Trigonal Zr7Ni6 from first principles

Zr7Ni6 was built from Ti7Ni6 (R-3m) by replacing Ti by Zr.

How was it computed?
The geometry is from r2SCAN (500 eV cutoff) under symmetry constraints. Values from the hybrid HSE06, PBEsol and the machine-learned potential SevenNet-l3i5 follow a separate relaxation.

Computing times, on virtual CPUs of a shared AMD EPYC server
Method | k-points | One run
r2SCAN | 8×8×8 | 2.5 min on 1 CPU
PBEsol | 8×8×8 | 91 s on 1 CPU
r2SCAN (second run) | 8×8×8 | 75 s on 1 CPU
HSE06 | 8×8×8 | 1.7 min on 16 CPUs
SevenNet-l3i5 | n/a | under 1 s on 1 CPU
One run is the wall time to compute the 13-atom cell from scratch, at fixed geometry with those k-points, plus any analysis of its bands, orbitals and charges, which differs between methods.

The properties listed below are for a state with no moment on Ni. HSE06 tends to make a metal's bands too wide and its moments too large, so a GGA is often nearer to measurement. The density of states is a broadened average over interpolated bands, and can be 20% or more from the value at the Fermi level itself.

Where are the atoms?
Trigonal, R-3m (No. 166, hexagonal axes), with a = 5.169 Å, c = 27.698 Å
Zr 3a (0, 0, 0), 6c (0, 0, 0.1664), 6c (0, 0, 0.3369), 6c (0, 0, 0.4461)
Ni 18h (0.3383, 0.1691, 0.0789)

What is known of its stability?
At 0 K, SevenNet-l3i5 finds almost no stiffness against one strain.

What does the calculation predict?
Property | Method and value
Formation energy (eV/atom) | r2SCAN gives −0.306, HSE06 gives −0.259, PBEsol gives −0.357, SevenNet-l3i5 gives −0.324
Volume per atom (Å³) | r2SCAN gives 16.44, HSE06 gives 16.47, PBEsol gives 15.97, SevenNet-l3i5 gives 17.01
Density of states within 0.4 eV of E_F (states/eV per atom) | r2SCAN gives 0.98, HSE06 gives 0.77, PBEsol gives 1.01

It has no band gap in r2SCAN, and the states at the Fermi level are mainly Zr d and Ni d. It has none in HSE06 either.